LaInSc2O6 (R32)

LaInSc2O6 was derived from LaBiFe2O6 (R32; itself made from LaAlO3 by substitution) by replacing Bi by Sb, then replacing Fe by Sc, then replacing Sb by In.

How was it computed?
PBEsol: plane-wave DFT (VASP), gave the structure
MACE-MPA-0: machine-learned potential, relaxed for itself
LAK: meta-GGA DFT (VASP), at the PBEsol geometry

Computing times, on virtual CPUs of a shared server
Method | k-points | One run
PBEsol (VASP) | 7×7×7 | 2.4 min on 2 CPUs
LAK (VASP) | 7×7×7 | 5.1 min on 2 CPUs
MACE-MPA-0 | n/a | under 1 s on 1 CPU
One run is the wall time to compute the 10-atom cell from scratch, at fixed geometry with those k-points, plus any analysis of its bands, orbitals and charges, which differs between methods.

A machine-learned potential finds that this structure, once disturbed, distorts and gains at least 31 meV per atom.

What does the calculation predict?
Property | Method and value
Band gap (eV) | PBEsol gives 2.19, LAK gives 3.04
Formation energy (eV/atom) | PBEsol gives −3.042, MACE-MPA-0 gives −3.091
Volume per atom (Å³) | PBEsol gives 12.69, MACE-MPA-0 gives 13.22

In PBEsol the gap is direct; the valence edge is mainly O p; the conduction edge is mainly In s and O p.

What is known of its stability?
At 0 K, MACE-MPA-0 finds it unstable, with imaginary vibration at the zone centre (down to 121i cm⁻¹).

Where are the atoms?
{"space_group": "R32 (No. 155, hexagonal axes)", "abc_angstrom": [5.622, 5.622, 13.909], "angles": [90, 90, 120], "sites": [["O", "9d", 0, 0.371, 0], ["O", "9e", 0, 0.5927, 0.5], ["Sc", "6c", 0, 0, 0.2483], ["La", "3b", 0, 0, 0.5], ["In", "3a", 0, 0, 0]]}

La has 3 O at 2.29 Å; Sc has 6 O at 2.05 to 2.13 Å; In has 3 O at 2.09 Å.